Tetragonal Rb2Ge2Cl3Br3 from first principles

Rb2Ge2Cl3Br3 was modelled from Cs2Pb2Cl3Br3 (P-4m2; itself made from CsPbBr3 by substitution) by replacing Pb by Ge, then replacing Cs by Rb.

PBEsol: plane-wave DFT (VASP), gave the structure
HSE06@PBE: hybrid DFT (GPAW), at the PBEsol geometry
PET-OMAD-S: machine-learned potential, relaxed for itself
rSCAN: meta-GGA DFT (VASP), at the PBEsol geometry

Computing times, on virtual CPUs of a shared server
Method | k-points | One run
PBEsol (VASP) | 5×5×3 | not given
rSCAN (VASP) | 5×5×3 | not given
HSE06@PBE (GPAW) | 3×3×2 | 98 s on 2 CPUs
PET-OMAD-S | n/a | under 1 s on 1 CPU
One run is the wall time to compute the 10-atom cell from scratch, at fixed geometry with those k-points, plus any analysis of its bands, orbitals and charges, which differs between methods.

A machine-learned potential finds that this structure, once disturbed, distorts and gains at least 40 meV per atom. The formation energy's elemental references include the Br2 molecule.

The crystal is tetragonal (P-4m2). Its primitive cell in fractional coordinates:
a, b, c = 5.311, 5.311, 10.629 Å; α, β, γ = 90°, 90°, 90°
Cl 0.5 0 0.2405
Cl 0.5 0.5 0
Cl 0 0.5 0.7595
Br 0 0.5 0.2433
Br 0.5 0 0.7567
Br 0.5 0.5 0.5
Rb 0 0 0
Rb 0 0 0.5
Ge 0.5 0.5 0.2418
Ge 0.5 0.5 0.7582

Ge has 3 Br at 2.66 to 2.74 and 3 Cl at 2.57 to 2.66 Å.

At 0 K, local-orbital LDA in the program CP2K finds it unstable, with imaginary vibration at the zone centre (down to 109i cm⁻¹).

Band gap (eV): PBEsol gives 0.35, HSE06@PBE gives 0.86, rSCAN gives 0.57
Formation energy (eV/atom): PBEsol gives −1.269, PET-OMAD-S gives −1.257
Volume per atom (Å³): PBEsol gives 29.98, PET-OMAD-S gives 30.04
Harmonic-mean electron mass (m_e): PBEsol gives 0.083
Harmonic-mean hole mass (m_e): PBEsol gives 0.03
Highest TO phonon at Γ (cm⁻¹): PET-OMAD-S gives 199

In PBEsol the gap is direct; the valence edge is mainly Ge s, Br p and Cl p; the conduction edge is mainly Ge p.